Relaxed structures: Ba4BiSb

Biaxial strain was applied to Ba4BiSb in the (001) plane. Positive strain is tensile. The atoms and the rest of the lattice relaxed, so that the only stress is the imposed one.

Ba4BiSb (I4mm), relaxed in r2SCAN (VASP):
{"group": "I4mm", "cell": {"a": 5.279, "c": 19.14}, "sites": [["Ba", "2a", 0, 0, 0.321], ["Ba", "2a", 0, 0, 0.6808], ["Ba", "4b", 0, 0.5, 0.4986], ["Bi", "2a", 0, 0, 0.1345], ["Sb", "2a", 0, 0, 0.8665]]}

Ba4BiSb (I4mm), relaxed in PBEsol (VASP):
{"group": "I4mm", "cell": {"a": 5.16, "c": 18.897}, "sites": [["Ba", "2a", 0, 0, 0.3205], ["Ba", "2a", 0, 0, 0.6816], ["Ba", "4b", 0, 0.5, 0.4984], ["Bi", "2a", 0, 0, 0.1339], ["Sb", "2a", 0, 0, 0.8671]]}

Ba4BiSb (I4mm), relaxed in AM05 (SIESTA):
{"group": "I4mm", "cell": {"a": 5.172, "c": 19.018}, "sites": [["Ba", "2a", 0, 0, 0.3213], ["Ba", "2a", 0, 0, 0.6806], ["Ba", "4b", 0, 0.5, 0.4985], ["Bi", "2a", 0, 0, 0.1343], ["Sb", "2a", 0, 0, 0.8668]]}

Ba4BiSb (I4mm), -1% biaxial strain in the (001) plane, relaxed in r2SCAN (VASP):
{"group": "I4mm", "cell": {"a": 5.226, "c": 19.23}, "sites": [["Ba", "2a", 0, 0, 0.3209], ["Ba", "2a", 0, 0, 0.6809], ["Ba", "4b", 0, 0.5, 0.4986], ["Bi", "2a", 0, 0, 0.1346], ["Sb", "2a", 0, 0, 0.8664]]}

Ba4BiSb (I4mm), -1% biaxial strain in the (001) plane, relaxed in PBEsol (VASP):
{"group": "I4mm", "cell": {"a": 5.109, "c": 18.988}, "sites": [["Ba", "2a", 0, 0, 0.3203], ["Ba", "2a", 0, 0, 0.6817], ["Ba", "4b", 0, 0.5, 0.4985], ["Bi", "2a", 0, 0, 0.1339], ["Sb", "2a", 0, 0, 0.867]]}

Ba4BiSb (I4mm), -1% biaxial strain in the (001) plane, relaxed in AM05 (SIESTA):
{"group": "I4mm", "cell": {"a": 5.121, "c": 19.111}, "sites": [["Ba", "2a", 0, 0, 0.3212], ["Ba", "2a", 0, 0, 0.6807], ["Ba", "4b", 0, 0.5, 0.4985], ["Bi", "2a", 0, 0, 0.1343], ["Sb", "2a", 0, 0, 0.8667]]}

Ba4BiSb (I4mm), -2% biaxial strain in the (001) plane, relaxed in r2SCAN (VASP):
{"group": "I4mm", "cell": {"a": 5.173, "c": 19.322}, "sites": [["Ba", "2a", 0, 0, 0.3208], ["Ba", "2a", 0, 0, 0.681], ["Ba", "4b", 0, 0.5, 0.4986], ["Bi", "2a", 0, 0, 0.1347], ["Sb", "2a", 0, 0, 0.8663]]}

Ba4BiSb (I4mm), -2% biaxial strain in the (001) plane, relaxed in PBEsol (VASP):
{"group": "I4mm", "cell": {"a": 5.057, "c": 19.081}, "sites": [["Ba", "2a", 0, 0, 0.3201], ["Ba", "2a", 0, 0, 0.682], ["Ba", "4b", 0, 0.5, 0.4985], ["Bi", "2a", 0, 0, 0.1339], ["Sb", "2a", 0, 0, 0.867]]}

Ba4BiSb (I4mm), -2% biaxial strain in the (001) plane, relaxed in AM05 (SIESTA):
{"group": "I4mm", "cell": {"a": 5.069, "c": 19.21}, "sites": [["Ba", "2a", 0, 0, 0.3211], ["Ba", "2a", 0, 0, 0.6809], ["Ba", "4b", 0, 0.5, 0.4985], ["Bi", "2a", 0, 0, 0.1343], ["Sb", "2a", 0, 0, 0.8667]]}

Ba4BiSb (I4mm), -3% biaxial strain in the (001) plane, relaxed in r2SCAN (VASP):
{"group": "I4mm", "cell": {"a": 5.121, "c": 19.416}, "sites": [["Ba", "2a", 0, 0, 0.3207], ["Ba", "2a", 0, 0, 0.6811], ["Ba", "4b", 0, 0.5, 0.4986], ["Bi", "2a", 0, 0, 0.1347], ["Sb", "2a", 0, 0, 0.8662]]}

Ba4BiSb (I4mm), -3% biaxial strain in the (001) plane, relaxed in PBEsol (VASP):
{"group": "I4mm", "cell": {"a": 5.006, "c": 19.179}, "sites": [["Ba", "2a", 0, 0, 0.3198], ["Ba", "2a", 0, 0, 0.6823], ["Ba", "4b", 0, 0.5, 0.4985], ["Bi", "2a", 0, 0, 0.1339], ["Sb", "2a", 0, 0, 0.867]]}

Ba4BiSb (I4mm), -3% biaxial strain in the (001) plane, relaxed in AM05 (SIESTA):
{"group": "I4mm", "cell": {"a": 5.017, "c": 19.315}, "sites": [["Ba", "2a", 0, 0, 0.3209], ["Ba", "2a", 0, 0, 0.6811], ["Ba", "4b", 0, 0.5, 0.4985], ["Bi", "2a", 0, 0, 0.1342], ["Sb", "2a", 0, 0, 0.8666]]}

Ba4BiSb (I4mm), -3% biaxial strain in the (001) plane, other dimensions held, relaxed in r2SCAN (VASP):
{"group": "I4mm", "cell": {"a": 5.121, "c": 19.14}, "sites": [["Ba", "2a", 0, 0, 0.3206], ["Ba", "2a", 0, 0, 0.6812], ["Ba", "4b", 0, 0.5, 0.4987], ["Bi", "2a", 0, 0, 0.1349], ["Sb", "2a", 0, 0, 0.866]]}

Ba4BiSb (I4mm), -3% biaxial strain in the (001) plane, other dimensions held, relaxed in PBEsol (VASP):
{"group": "I4mm", "cell": {"a": 5.006, "c": 18.898}, "sites": [["Ba", "2a", 0, 0, 0.3198], ["Ba", "2a", 0, 0, 0.6824], ["Ba", "4b", 0, 0.5, 0.4985], ["Bi", "2a", 0, 0, 0.1341], ["Sb", "2a", 0, 0, 0.8667]]}

Ba4BiSb (I4mm), -3% biaxial strain in the (001) plane, other dimensions held, relaxed in AM05 (SIESTA):
{"group": "I4mm", "cell": {"a": 5.017, "c": 19.018}, "sites": [["Ba", "2a", 0, 0, 0.3207], ["Ba", "2a", 0, 0, 0.6813], ["Ba", "4b", 0, 0.5, 0.4986], ["Bi", "2a", 0, 0, 0.1346], ["Sb", "2a", 0, 0, 0.8663]]}
